Relaxed structures: BaAgSbSe3

In BaAgSbSe3, one Sb atom in 4 was replaced by Mg, Pb or Bi. All runs used one cell of 24 atoms, in which the atoms and the lattice relaxed.

Mg substituting for Sb in BaAgSbSe3 (P21/m), 1 in 4, relaxed in r2SCAN:
24
Lattice="0 -8.4942 0 8.6617 0 -0.0129 -2.5277 -4.2471 9.2055" pbc="T T T"
Se 2.095 -7.424 0.17
Se 2.095 -3.194 0.17
Ag 0.582 -5.309 0.764
Ag 0.614 -1.062 0.807
Ba 6.277 -7.438 2.293
Ba 6.277 -3.18 2.293
Se 3.929 -9.556 3.197
Se 3.917 -5.309 3.34
Se -0.063 -9.556 3.417
Sb 1.957 -7.357 3.365
Sb 1.957 -3.261 3.365
Se -0.041 -5.309 3.469
Se 6.073 -7.418 5.721
Se 6.073 -3.199 5.721
Sb 4.282 -9.556 5.896
Se 2.21 -7.373 6.014
Mg 4.142 -5.309 6.035
Se 2.21 -3.245 6.014
Ba -0.192 -9.556 6.77
Ba -0.228 -5.309 6.84
Ag 5.638 -11.7 8.439
Ag 5.638 -7.412 8.439
Se 4.065 -5.309 8.792
Se 4.101 -9.556 8.98

Mg substituting for Sb in BaAgSbSe3 (P21/m), 1 in 4, relaxed in PBEsol:
24
Lattice="0 -8.3748 0 8.5165 0 0.0102 -2.4609 -4.1874 9.0424" pbc="T T T"
Se 2.04 -7.325 0.224
Se 2.04 -3.143 0.224
Ag 0.527 -5.234 0.8
Ag 0.522 -1.047 0.8
Ba 6.209 -7.334 2.266
Ba 6.209 -3.135 2.266
Se 3.874 -9.422 3.091
Sb 1.941 -7.276 3.268
Se 3.889 -5.234 3.25
Sb 1.941 -3.192 3.268
Se -0.058 -9.422 3.394
Se -0.059 -5.234 3.434
Se 6.038 -7.293 5.619
Se 6.038 -3.176 5.619
Sb 4.178 -9.422 5.83
Mg 4.135 -5.234 5.931
Se 2.207 -7.288 5.962
Se 2.207 -3.181 5.962
Ba -0.19 -9.422 6.688
Ba -0.2 -5.234 6.75
Ag 5.564 -11.519 8.251
Ag 5.564 -7.325 8.251
Se 4.019 -5.234 8.683
Se 4.031 -9.422 8.798

Pb substituting for Sb in BaAgSbSe3 (P21/m), 1 in 4, relaxed in r2SCAN:
24
Lattice="0 -8.5764 0 8.8487 0 0.1118 -2.4501 -4.2882 9.2657" pbc="T T T"
Se 2.053 -7.517 0.177
Se 2.053 -3.204 0.177
Ag 0.58 -5.36 0.756
Ag 0.585 -1.072 0.804
Ba 6.523 -7.494 2.489
Ba 6.523 -3.226 2.489
Se 4.028 -5.36 3.164
Se 4.103 -9.648 3.315
Sb 2.047 -7.469 3.398
Sb 2.047 -3.252 3.398
Se 0.076 -9.648 3.477
Se 0.078 -5.36 3.501
Se 6.37 -7.65 5.866
Se 6.37 -3.07 5.866
Sb 4.481 -9.648 5.997
Se 2.211 -7.526 6.057
Pb 4.297 -5.36 6.137
Se 2.211 -3.194 6.057
Ba -0.113 -9.648 6.898
Ba -0.175 -5.36 6.872
Ag 5.851 -11.816 8.591
Ag 5.851 -7.481 8.591
Se 4.382 -9.648 9.196
Se 4.35 -5.36 9.258

Pb substituting for Sb in BaAgSbSe3 (P21/m), 1 in 4, relaxed in PBEsol:
24
Lattice="0 -8.4361 0 8.6955 0 0.1089 -2.4083 -4.218 9.0746" pbc="T T T"
Se 2.01 -7.393 0.247
Se 2.01 -3.152 0.247
Ag 0.508 -5.273 0.787
Ag 0.511 -1.055 0.802
Ba 6.435 -7.373 2.433
Ba 6.435 -3.172 2.433
Se 3.977 -5.273 3.01
Se 4.024 -9.491 3.181
Sb 2.028 -7.373 3.269
Sb 2.028 -3.172 3.269
Se 0.053 -9.491 3.442
Se 0.051 -5.273 3.458
Se 6.321 -7.499 5.735
Se 6.321 -3.046 5.735
Sb 4.309 -9.491 5.93
Se 2.208 -7.443 5.991
Pb 4.278 -5.273 5.966
Se 2.208 -3.102 5.991
Ba -0.125 -9.491 6.806
Ba -0.158 -5.273 6.762
Ag 5.749 -11.619 8.36
Ag 5.749 -7.363 8.36
Se 4.268 -9.491 8.948
Se 4.249 -5.273 9.039

Bi substituting for Sb in BaAgSbSe3 (P21/m), 1 in 4, relaxed in r2SCAN:
24
Lattice="0 -8.593 0 8.7051 0 -0.0051 -2.5319 -4.2965 9.1853" pbc="T T T"
Se 2.091 -7.525 0.217
Se 2.091 -3.216 0.217
Ag 0.511 -5.371 0.814
Ag 0.509 -1.074 0.808
Ba 6.326 -7.511 2.262
Ba 6.326 -3.23 2.262
Se 3.916 -5.371 3.124
Se 3.939 -9.667 3.183
Sb 1.932 -7.514 3.223
Sb 1.932 -3.227 3.223
Se -0.02 -9.667 3.48
Se -0.021 -5.371 3.495
Se 6.218 -7.572 5.695
Se 6.218 -3.169 5.695
Sb 4.264 -9.667 5.931
Se 2.212 -7.533 5.99
Bi 4.22 -5.371 5.988
Se 2.212 -3.208 5.99
Ba -0.142 -9.667 6.939
Ba -0.157 -5.371 6.922
Ag 5.671 -11.81 8.38
Ag 5.671 -7.524 8.38
Se 4.087 -9.667 8.968
Se 4.07 -5.371 8.978

Bi substituting for Sb in BaAgSbSe3 (P21/m), 1 in 4, relaxed in PBEsol:
24
Lattice="0 -8.4786 0 8.5676 0 0.0325 -2.4523 -4.2393 9.0343" pbc="T T T"
Se 2.047 -7.425 0.238
Se 2.047 -3.174 0.238
Ag 0.487 -5.299 0.833
Ag 0.483 -1.06 0.825
Ba 6.265 -7.413 2.258
Ba 6.265 -3.186 2.258
Se 3.879 -5.299 3.046
Se 3.898 -9.538 3.109
Sb 1.919 -7.425 3.163
Sb 1.919 -3.173 3.163
Se -0.038 -9.538 3.452
Se -0.035 -5.299 3.46
Se 6.19 -7.457 5.617
Se 6.19 -3.141 5.617
Sb 4.191 -9.538 5.889
Bi 4.204 -5.299 5.904
Se 2.197 -7.451 5.95
Se 2.197 -3.147 5.95
Ba -0.142 -9.538 6.837
Ba -0.139 -5.299 6.818
Ag 5.623 -11.657 8.24
Ag 5.623 -7.42 8.24
Se 4.063 -9.538 8.831
Se 4.051 -5.299 8.864
